Relaxed structures: Nb3AsP2

The P and As atoms of Nb3AsP2 were arranged in different patterns on the sites that they share. All patterns used one cell of 12 atoms with 6 of these sites, and the atoms and the lattice relaxed.

Nb3AsP2 (Cm), Cm order with 42% unlike pairs, relaxed in PBEsol (GPAW):
{"group": "Cm", "cell": {"a": 11.875, "b": 3.356, "c": 10.088, "beta": 106.53}, "sites": [["As", "2a", 0.0794, 0, 0.3622], ["As", "2a", 0.3328, 0.5, 0.1087], ["Nb", "2a", 0.0013, 0.5, 0.8336], ["Nb", "2a", 0.0045, 0.5, 0.1604], ["Nb", "2a", 0.2487, 0, 0.9093], ["Nb", "2a", 0.2507, 0, 0.2535], ["Nb", "2a", 0.2513, 0, 0.5878], ["Nb", "2a", 0.4956, 0, 0.5054], ["P", "2a", 0.0811, 0, 0.694], ["P", "2a", 0.0863, 0, 0.026], ["P", "2a", 0.3299, 0.5, 0.4468], ["P", "2a", 0.334, 0.5, 0.7776]]}

Nb3AsP2 (Cm), Cm order with 42% unlike pairs, relaxed in PBE (CP2K):
{"group": "Cm", "cell": {"a": 12.07, "b": 3.393, "c": 10.206, "beta": 106.46}, "sites": [["As", "2a", 0.0795, 0, 0.3624], ["As", "2a", 0.3332, 0.5, 0.1087], ["Nb", "2a", 0.0011, 0.5, 0.8335], ["Nb", "2a", 0.0047, 0.5, 0.16], ["Nb", "2a", 0.2483, 0, 0.9088], ["Nb", "2a", 0.2505, 0, 0.2537], ["Nb", "2a", 0.2513, 0, 0.5881], ["Nb", "2a", 0.4952, 0, 0.5058], ["P", "2a", 0.0813, 0, 0.6941], ["P", "2a", 0.0866, 0, 0.0258], ["P", "2a", 0.33, 0.5, 0.447], ["P", "2a", 0.3341, 0.5, 0.7776]]}

Nb3AsP2 (Cm), Cm order with 25% unlike pairs, relaxed in PBEsol (GPAW):
{"group": "Cm", "cell": {"a": 11.86, "b": 3.356, "c": 10.093, "beta": 106.4}, "sites": [["As", "2a", 0.0867, 0, 0.6919], ["As", "2a", 0.3352, 0.5, 0.776], ["Nb", "2a", 0.0027, 0.5, 0.491], ["Nb", "2a", 0.0038, 0.5, 0.1659], ["Nb", "2a", 0.0073, 0.5, 0.8401], ["Nb", "2a", 0.2541, 0, 0.9245], ["Nb", "2a", 0.2542, 0, 0.2484], ["Nb", "2a", 0.2546, 0, 0.5726], ["P", "2a", 0.0861, 0, 0.3565], ["P", "2a", 0.0864, 0, 0.0298], ["P", "2a", 0.3368, 0.5, 0.4387], ["P", "2a", 0.337, 0.5, 0.1126]]}
